Monoclinic Sn3Se2Te from first principles

Sn3Se2Te was modelled from Pb3Se2Te (C2/c) by replacing Pb by Sn.

Method
r2SCAN: meta-GGA DFT (our DFT code), gave the structure
PBEsol: plane-wave DFT (our DFT code), relaxed for itself
PET-MAD-S 1.6: machine-learned potential, relaxed for itself

Computing times, on virtual CPUs of a shared AMD EPYC server
Method | k-points | One run
r2SCAN (our DFT code) | 4×4×4 | 64 s on 1 CPU
r2SCAN (VASP) | 4×4×4 | not given
PBEsol (our DFT code) | 4×4×4 | 47 s on 1 CPU
r2SCAN+rVV10 (VASP) | 4×4×4 | not given
TASK (VASP) | 4×4×4 | not given
PET-MAD-S 1.6 | n/a | under 1 s on 1 CPU
One run is the wall time to compute the 12-atom cell from scratch, at fixed geometry with those k-points, plus any analysis of its bands, orbitals and charges, which differs between methods.

Structure
The crystal is monoclinic (C2/c). Its primitive cell in POSCAR format:
Sn3Se2Te
1.0
3.7368 -6.5557 -0.0114
3.7368 6.5557 -0.0114
-2.5164 0 7.0886
Se Te Sn
4 2 6
Direct
0.7412 0.2588 0.75
0.2588 0.7412 0.25
0.0872 0.9128 0.75
0.9128 0.0872 0.25
0.4221 0.5779 0.75
0.5779 0.4221 0.25
0 0.5 0.5
0.5 0 0
0.148 0.3261 0.0056
0.852 0.6739 0.9944
0.6739 0.852 0.4944
0.3261 0.148 0.5056

Sn has 4 Se at 2.95 to 3.14 and 2 Te at 3.10 to 3.18 Å.

Properties
Formation energy (eV/atom): r2SCAN gives −0.346, PBEsol gives −0.384, PET-MAD-S 1.6 gives −0.360
Volume per atom (Å³): r2SCAN gives 28.91, PBEsol gives 27.85, PET-MAD-S 1.6 gives 29.19
Bulk modulus (GPa): PBEsol gives 52, PET-MAD-S 1.6 gives 42
Shear modulus (GPa): PBEsol gives 30, PET-MAD-S 1.6 gives 22
Debye temperature from elasticity (K): PBEsol gives 237, PET-MAD-S 1.6 gives 205

It has no band gap in r2SCAN.

Stability
The polar vibrations of monochalcogenides of Ge, Sn or Pb are sensitive to the pseudopotential, the basis and, with a narrow gap or none, the k-mesh. Under one functional, two programs can differ on them by tens of cm⁻¹, and even on whether the cell is stable, so a difference between methods needn't come from the functional. At 0 K, r2SCAN finds it unstable, with imaginary vibration at the zone centre (down to 59i cm⁻¹).